Relaxed structures: Ta2NbN3

In Ta2NbN3, every Nb atom was replaced by Ti, V or W. Each began in the structure of Ta2NbN3, and the atoms and the lattice relaxed within its symmetry.

Ta2NbN3 (Cm), relaxed in BEEF-vdW (VASP):
{"group": "Cm", "cell": {"a": 7.739, "b": 2.956, "c": 5.886, "beta": 101.9}, "sites": [["N", "2a", 0.055, 0.5, 0.8863], ["N", "2a", 0.222, 0, 0.5574], ["N", "2a", 0.3896, 0.5, 0.2229], ["Nb", "2a", 0.1671, 0, 0.166], ["Ta", "2a", 0.3334, 0.5, 0.8345], ["Ta", "2a", 0.4996, 0, 0.4995]]}

Ta2NbN3 (Cm), relaxed in r2SCAN+SOC (our DFT code):
{"group": "Cm", "cell": {"a": 7.692, "b": 2.941, "c": 5.853, "beta": 101.99}, "sites": [["N", "2a", 0.0548, 0.5, 0.8858], ["N", "2a", 0.2221, 0, 0.5578], ["N", "2a", 0.3898, 0.5, 0.2231], ["Nb", "2a", 0.1671, 0, 0.166], ["Ta", "2a", 0.3334, 0.5, 0.8342], ["Ta", "2a", 0.4996, 0, 0.4998]]}

Ta2NbN3 (Cm), relaxed in HSE06 (our DFT code):
{"group": "Cm", "cell": {"a": 7.661, "b": 2.93, "c": 5.83, "beta": 102.0}, "sites": [["N", "2a", 0.0551, 0.5, 0.8866], ["N", "2a", 0.222, 0, 0.5573], ["N", "2a", 0.3895, 0.5, 0.2228], ["Nb", "2a", 0.167, 0, 0.166], ["Ta", "2a", 0.3334, 0.5, 0.8345], ["Ta", "2a", 0.4996, 0, 0.4995]]}

Ta2TiN3 (Cm), relaxed in PBEsol (our DFT code):
{"group": "Cm", "cell": {"a": 7.537, "b": 2.91, "c": 5.758, "beta": 102.76}, "sites": [["N", "2a", 0.0561, 0.5, 0.8892], ["N", "2a", 0.2217, 0, 0.5551], ["N", "2a", 0.3887, 0.5, 0.2223], ["Ta", "2a", 0.3349, 0.5, 0.8385], ["Ta", "2a", 0.4979, 0, 0.4962], ["Ti", "2a", 0.1674, 0, 0.1654]]}

Ta2TiN3 (Cm), relaxed in r2SCAN+SOC (our DFT code):
{"group": "Cm", "cell": {"a": 7.575, "b": 2.924, "c": 5.787, "beta": 102.79}, "sites": [["N", "2a", 0.056, 0.5, 0.8888], ["N", "2a", 0.2214, 0, 0.5552], ["N", "2a", 0.3891, 0.5, 0.2226], ["Ta", "2a", 0.3349, 0.5, 0.8383], ["Ta", "2a", 0.4975, 0, 0.4969], ["Ti", "2a", 0.1678, 0, 0.1649]]}

Ta2TiN3 (Cm), relaxed in HSE06 (our DFT code):
{"group": "Cm", "cell": {"a": 7.55, "b": 2.916, "c": 5.769, "beta": 102.8}, "sites": [["N", "2a", 0.0564, 0.5, 0.8893], ["N", "2a", 0.2211, 0, 0.5551], ["N", "2a", 0.3888, 0.5, 0.2225], ["Ta", "2a", 0.335, 0.5, 0.8386], ["Ta", "2a", 0.4973, 0, 0.4968], ["Ti", "2a", 0.1681, 0, 0.1643]]}

Ta2VN3 (Cm), relaxed in PBEsol (our DFT code):
{"group": "Cm", "cell": {"a": 7.468, "b": 2.877, "c": 5.686, "beta": 102.19}, "sites": [["N", "2a", 0.0586, 0.5, 0.8949], ["N", "2a", 0.2216, 0, 0.5522], ["N", "2a", 0.3859, 0.5, 0.221], ["Ta", "2a", 0.3342, 0.5, 0.841], ["Ta", "2a", 0.4988, 0, 0.493], ["V", "2a", 0.1675, 0, 0.1646]]}

Ta2VN3 (Cm), relaxed in r2SCAN+SOC (our DFT code):
{"group": "Cm", "cell": {"a": 7.5, "b": 2.89, "c": 5.713, "beta": 102.2}, "sites": [["N", "2a", 0.0584, 0.5, 0.8939], ["N", "2a", 0.2214, 0, 0.5532], ["N", "2a", 0.3865, 0.5, 0.2209], ["Ta", "2a", 0.3342, 0.5, 0.8414], ["Ta", "2a", 0.4985, 0, 0.493], ["V", "2a", 0.1677, 0, 0.1642]]}

Ta2VN3 (Cm), relaxed in HSE06 (our DFT code):
{"group": "Cm", "cell": {"a": 7.468, "b": 2.881, "c": 5.688, "beta": 102.18}, "sites": [["N", "2a", 0.0587, 0.5, 0.8942], ["N", "2a", 0.2214, 0, 0.5535], ["N", "2a", 0.3859, 0.5, 0.2207], ["Ta", "2a", 0.3343, 0.5, 0.842], ["Ta", "2a", 0.4985, 0, 0.4923], ["V", "2a", 0.1678, 0, 0.164]]}

Ta2WN3 (Cm), relaxed in PBEsol (our DFT code):
{"group": "Cm", "cell": {"a": 7.612, "b": 2.903, "c": 5.779, "beta": 101.62}, "sites": [["N", "2a", 0.0551, 0.5, 0.8888], ["N", "2a", 0.2236, 0, 0.5563], ["N", "2a", 0.3885, 0.5, 0.2218], ["Ta", "2a", 0.001, 0.5, 0.4973], ["Ta", "2a", 0.3326, 0.5, 0.836], ["W", "2a", 0.1658, 0, 0.1664]]}

Ta2WN3 (Cm), relaxed in BEEF-vdW (VASP):
{"group": "Cm", "cell": {"a": 7.701, "b": 2.933, "c": 5.841, "beta": 101.44}, "sites": [["N", "2a", 0.0546, 0.5, 0.888], ["N", "2a", 0.2237, 0, 0.5569], ["N", "2a", 0.389, 0.5, 0.222], ["Ta", "2a", 0.001, 0.5, 0.4973], ["Ta", "2a", 0.3326, 0.5, 0.8362], ["W", "2a", 0.1658, 0, 0.1663]]}

Ta2WN3 (Cm), relaxed in r2SCAN+SOC (our DFT code):
{"group": "Cm", "cell": {"a": 7.643, "b": 2.915, "c": 5.802, "beta": 101.56}, "sites": [["N", "2a", 0.0549, 0.5, 0.8885], ["N", "2a", 0.2235, 0, 0.5567], ["N", "2a", 0.3887, 0.5, 0.2219], ["Ta", "2a", 0.0009, 0.5, 0.4973], ["Ta", "2a", 0.3327, 0.5, 0.8361], ["W", "2a", 0.166, 0, 0.1661]]}

Ta2WN3 (Cm), relaxed in HSE06 (our DFT code):
{"group": "Cm", "cell": {"a": 7.611, "b": 2.909, "c": 5.781, "beta": 101.63}, "sites": [["N", "2a", 0.0549, 0.5, 0.8884], ["N", "2a", 0.2237, 0, 0.5567], ["N", "2a", 0.3886, 0.5, 0.2219], ["Ta", "2a", 0.0009, 0.5, 0.497], ["Ta", "2a", 0.3326, 0.5, 0.8364], ["W", "2a", 0.166, 0, 0.1663]]}

Ta2VN3 (Cm), held on the lattice of Ta2NbN3, relaxed in r2SCAN (our DFT code):
{"group": "Cm", "cell": {"a": 7.694, "b": 2.942, "c": 5.854, "beta": 101.98}, "sites": [["N", "2a", 0.0578, 0.5, 0.8919], ["N", "2a", 0.2212, 0, 0.5549], ["N", "2a", 0.3874, 0.5, 0.221], ["Ta", "2a", 0.334, 0.5, 0.8419], ["Ta", "2a", 0.4982, 0, 0.4935], ["V", "2a", 0.168, 0, 0.1635]]}

Ta2VN3 (Cm), held on the lattice of Ta2NbN3, relaxed in PBEsol (our DFT code):
{"group": "Cm", "cell": {"a": 7.654, "b": 2.928, "c": 5.825, "beta": 102.0}, "sites": [["N", "2a", 0.0581, 0.5, 0.8931], ["N", "2a", 0.2213, 0, 0.5538], ["N", "2a", 0.3869, 0.5, 0.221], ["Ta", "2a", 0.334, 0.5, 0.8415], ["Ta", "2a", 0.4985, 0, 0.4935], ["V", "2a", 0.1678, 0, 0.1639]]}

Ta2VN3 (Cm), held on the lattice of Ta2NbN3, relaxed in r2SCAN+SOC (our DFT code):
{"group": "Cm", "cell": {"a": 7.692, "b": 2.941, "c": 5.853, "beta": 101.99}, "sites": [["N", "2a", 0.0579, 0.5, 0.892], ["N", "2a", 0.2211, 0, 0.5548], ["N", "2a", 0.3874, 0.5, 0.221], ["Ta", "2a", 0.334, 0.5, 0.8418], ["Ta", "2a", 0.4982, 0, 0.4935], ["V", "2a", 0.168, 0, 0.1635]]}

Ta2VN3 (Cm), held on the lattice of Ta2NbN3, relaxed in HSE06 (our DFT code):
{"group": "Cm", "cell": {"a": 7.662, "b": 2.93, "c": 5.83, "beta": 102.0}, "sites": [["N", "2a", 0.0582, 0.5, 0.8923], ["N", "2a", 0.2212, 0, 0.5554], ["N", "2a", 0.3868, 0.5, 0.2206], ["Ta", "2a", 0.3341, 0.5, 0.8425], ["Ta", "2a", 0.4982, 0, 0.4928], ["V", "2a", 0.1682, 0, 0.1631]]}
